Relaxed structures: SiGe

One point defect at a time was put into SiGe: Si vacancy (next to 2 Ge and 2 Si); Ge-on-Si antisite (next to 3 Ge and 1 Si); Ge vacancy (site 1 of 3). The perfect cell has 48 atoms. Its lattice was held, and the atoms relaxed.

SiGe (P21/m), relaxed in PBEsol:
{"group": "P2_1/m", "cell": {"a": 6.786, "b": 3.922, "c": 9.602, "beta": 90.03}, "sites": [["Ge", "2e", 0.0836, 0.25, 0.0445], ["Ge", "2e", 0.25, 0.75, 0.6233], ["Ge", "2e", 0.417, 0.25, 0.9549], ["Si", "2e", 0.0867, 0.25, 0.2941], ["Si", "2e", 0.25, 0.75, 0.3726], ["Si", "2e", 0.4199, 0.25, 0.7056]]}

A neutral Si vacancy (next to 2 Ge and 2 Si) in SiGe (P21/m), 48-atom cell, relaxed in PBEsol:
47
Lattice="-6.7856 7.8439 0.0021 -6.7856 -7.8439 0.0021 6.7826 0 9.6004" pbc="T T T"
Ge -6.225 -2.959 0.358
Ge -9.758 -0.895 0.363
Ge -2.644 -0.935 0.375
Ge -6.203 0.98 0.376
Ge -9.758 2.856 0.363
Ge -2.644 2.896 0.375
Ge -6.225 4.92 0.358
Ge 0.532 0.98 2.553
Si -2.87 -4.9 2.765
Si -6.2 -2.934 2.761
Si -9.656 -0.983 2.767
Si -2.848 -0.981 2.775
Si -6.206 0.98 2.776
Si -2.848 2.942 2.775
Si -6.2 4.895 2.761
Si -5.114 -4.912 3.491
Si -5.093 -0.983 3.507
Si -5.093 2.944 3.507
Si -5.114 6.873 3.491
Ge -1.692 -2.952 3.572
Ge -8.478 -2.931 3.574
Ge -8.5 0.98 3.564
Ge -1.724 0.98 3.586
Ge -5.104 -4.917 5.923
Ge -5.088 -0.977 5.918
Ge 1.682 -0.966 5.921
Ge -5.088 2.938 5.918
Si -1.689 -2.977 6
Si -8.457 0.98 5.983
Si -1.724 0.98 6.016
Si -1.689 4.938 6
Si -3.938 -2.949 6.72
Si -0.604 -0.986 6.722
Si 2.86 0.98 6.719
Si -0.604 2.947 6.722
Si -3.938 4.91 6.72
Si -0.555 -4.931 6.796
Si -7.341 -0.952 6.798
Si -3.98 0.98 6.769
Ge -3.915 -3 9.126
Ge 2.87 -2.883 9.124
Ge -0.652 -0.964 9.122
Ge 2.875 0.98 9.125
Ge -0.652 2.925 9.122
Ge -0.252 -5.205 9.231
Ge -4.497 0.98 9.17
Ge -0.252 7.166 9.231

A neutral Si vacancy (next to 2 Ge and 2 Si) in SiGe (P21/m), 48-atom cell, relaxed in r2SCAN:
47
Lattice="-6.7935 7.8507 0.0014 -6.7935 -7.8507 0.0014 6.7915 0 9.6111" pbc="T T T"
Ge -6.226 -2.958 0.361
Ge -9.746 -0.916 0.366
Ge -2.682 -0.939 0.373
Ge -6.215 0.981 0.372
Ge -9.746 2.878 0.366
Ge -2.682 2.902 0.373
Ge -6.226 4.921 0.361
Ge 0.536 0.981 2.672
Si -2.867 -4.906 2.768
Si -6.21 -2.935 2.762
Si -9.66 -0.982 2.769
Si -2.854 -0.985 2.773
Si -6.212 0.981 2.773
Si -2.854 2.948 2.773
Si -6.21 4.898 2.762
Si -5.108 -4.899 3.51
Si -5.099 -0.984 3.513
Si -5.099 2.947 3.513
Si -5.108 6.862 3.51
Ge -1.696 -2.952 3.571
Ge -8.49 -2.936 3.572
Ge -8.505 0.981 3.566
Ge -1.745 0.981 3.589
Ge -5.105 -4.917 5.941
Ge -5.092 -0.982 5.921
Ge 1.688 -0.971 5.94
Ge -5.092 2.944 5.921
Si -1.692 -2.972 5.997
Si -8.472 0.981 5.982
Si -1.72 0.981 6.017
Si -1.692 4.934 5.997
Si -3.939 -2.949 6.732
Si -0.602 -0.987 6.732
Si 2.862 0.981 6.729
Si -0.602 2.95 6.732
Si -3.939 4.911 6.732
Si -0.558 -4.931 6.782
Si -7.351 -0.957 6.784
Si -3.98 0.981 6.757
Ge -3.922 -2.993 9.136
Ge 2.871 -2.895 9.134
Ge -0.639 -0.966 9.132
Ge 2.868 0.981 9.135
Ge -0.639 2.929 9.132
Ge -0.316 -5.141 9.211
Ge -4.392 0.981 9.156
Ge -0.316 7.104 9.211

A neutral Ge-on-Si antisite (next to 3 Ge and 1 Si) in SiGe (P21/m), 48-atom cell, relaxed in PBEsol:
48
Lattice="-6.7856 7.8439 0.0021 -6.7856 -7.8439 0.0021 6.7826 0 9.6004" pbc="T T T"
Ge -6.22 -6.862 0.429
Ge -6.22 -2.943 0.429
Ge -9.614 -0.98 0.436
Ge -2.829 -0.981 0.434
Ge -6.217 0.981 0.433
Ge -9.616 2.941 0.395
Ge -2.83 2.941 0.434
Ge -6.217 4.902 0.433
Ge -2.85 -4.902 2.827
Si -6.209 -2.94 2.825
Si -9.635 -0.983 2.829
Si -2.85 -0.977 2.827
Si -6.187 0.976 2.828
Si 0.576 0.979 2.823
Si -2.851 2.941 2.827
Si -6.187 4.907 2.828
Si -5.126 -4.902 3.59
Ge -1.675 -2.91 3.632
Si -5.088 -0.988 3.578
Ge -8.46 0.949 3.634
Ge -1.704 0.981 3.618
Si -5.089 2.941 3.582
Ge -1.704 4.901 3.618
Si -5.088 6.871 3.578
Si -1.695 -6.868 6.034
Ge -5.095 -4.902 5.991
Si -1.695 -2.937 6.034
Ge -5.093 -0.984 5.983
Ge 1.692 -0.977 5.981
Si -1.699 0.98 6.026
Ge -5.09 2.941 5.988
Si -1.699 4.902 6.026
Si -0.59 -4.902 6.777
Si -3.939 -2.941 6.777
Si -7.374 -0.984 6.786
Si -0.589 -0.977 6.784
Si -3.941 0.976 6.771
Si 2.847 0.98 6.775
Si -0.591 2.941 6.778
Si -3.941 4.907 6.771
Ge -0.571 -4.902 9.173
Ge -3.958 -2.941 9.17
Ge 2.823 -2.935 9.16
Ge -0.568 -0.978 9.179
Ge -3.963 0.974 9.162
Ge 2.827 0.98 9.168
Ge -0.564 2.941 9.17
Ge -0.568 6.861 9.179

A neutral Ge-on-Si antisite (next to 3 Ge and 1 Si) in SiGe (P21/m), 48-atom cell, relaxed in r2SCAN:
48
Lattice="-6.7935 7.8507 0.0014 -6.7935 -7.8507 0.0014 6.7915 0 9.6111" pbc="T T T"
Ge -6.227 -6.868 0.427
Ge -6.227 -2.945 0.427
Ge -9.625 -0.981 0.434
Ge -2.832 -0.982 0.433
Ge -6.225 0.982 0.43
Ge -9.627 2.944 0.395
Ge -2.833 2.944 0.433
Ge -6.225 4.906 0.43
Ge -2.853 -4.907 2.828
Si -6.216 -2.942 2.826
Si -9.646 -0.984 2.829
Si -2.852 -0.978 2.828
Si -6.196 0.977 2.828
Si 0.578 0.98 2.825
Si -2.853 2.944 2.828
Si -6.196 4.911 2.828
Si -5.129 -4.907 3.594
Ge -1.678 -2.914 3.633
Si -5.093 -0.988 3.582
Ge -8.472 0.951 3.635
Ge -1.706 0.982 3.62
Si -5.095 2.944 3.586
Ge -1.706 4.906 3.62
Si -5.093 6.876 3.582
Si -1.697 -6.874 6.038
Ge -5.1 -4.907 5.997
Si -1.697 -2.939 6.038
Ge -5.098 -0.984 5.991
Ge 1.696 -0.978 5.989
Si -1.701 0.981 6.031
Ge -5.096 2.944 5.994
Si -1.701 4.907 6.031
Si -0.589 -4.907 6.786
Si -3.943 -2.944 6.785
Si -7.382 -0.985 6.794
Si -0.588 -0.978 6.792
Si -3.946 0.977 6.781
Si 2.85 0.981 6.784
Si -0.59 2.944 6.787
Si -3.946 4.911 6.781
Ge -0.571 -4.907 9.184
Ge -3.962 -2.944 9.181
Ge 2.827 -2.938 9.172
Ge -0.568 -0.979 9.189
Ge -3.967 0.976 9.173
Ge 2.831 0.981 9.18
Ge -0.565 2.944 9.182
Ge -0.568 6.867 9.189

A neutral Ge vacancy (site 1 of 3) in SiGe (P21/m), 48-atom cell, relaxed in PBEsol:
47
Lattice="-6.7856 7.8439 0.0021 -6.7856 -7.8439 0.0021 6.7826 0 9.6004" pbc="T T T"
Ge -6.227 -6.863 0.43
Ge -6.236 -2.984 0.398
Ge -2.816 -0.978 0.411
Ge -2.816 2.939 0.411
Ge -6.236 4.945 0.398
Ge -6.173 0.98 0.532
Ge -9.567 -0.902 0.671
Ge -9.567 2.863 0.671
Si -6.186 -2.961 2.815
Si -2.852 -0.974 2.802
Si -2.852 2.935 2.802
Si -6.186 4.922 2.815
Si -6.375 0.98 2.946
Si 0.611 0.98 2.853
Si -2.707 -5.11 3.149
Si -9.493 -0.773 3.151
Si -5.103 -0.949 3.542
Si -5.103 2.91 3.542
Si -5.046 -4.899 3.619
Ge -1.698 -2.948 3.627
Ge -1.688 0.98 3.629
Ge -1.698 4.909 3.627
Si -5.046 6.86 3.619
Si -8.619 0.98 5.201
Si -1.703 -2.928 6.032
Ge -5.116 -0.983 5.963
Ge 1.667 -0.986 6.036
Si -1.715 0.98 6.045
Ge -5.116 2.944 5.963
Ge 1.667 2.947 6.036
Si -1.703 4.889 6.032
Si -0.685 -5.018 6.556
Si -7.47 -0.865 6.558
Si 2.936 0.98 6.626
Si -3.94 -2.915 6.819
Si -0.612 -0.974 6.835
Si -3.96 0.98 6.791
Si -0.612 2.935 6.835
Si -3.94 4.876 6.819
Ge -0.591 -4.96 9.02
Ge -0.591 6.921 9.02
Ge 2.862 0.98 9.071
Ge 2.86 -3.01 9.242
Ge -3.926 -2.873 9.244
Ge -0.57 -0.956 9.234
Ge -3.933 0.98 9.218
Ge -0.57 2.917 9.234
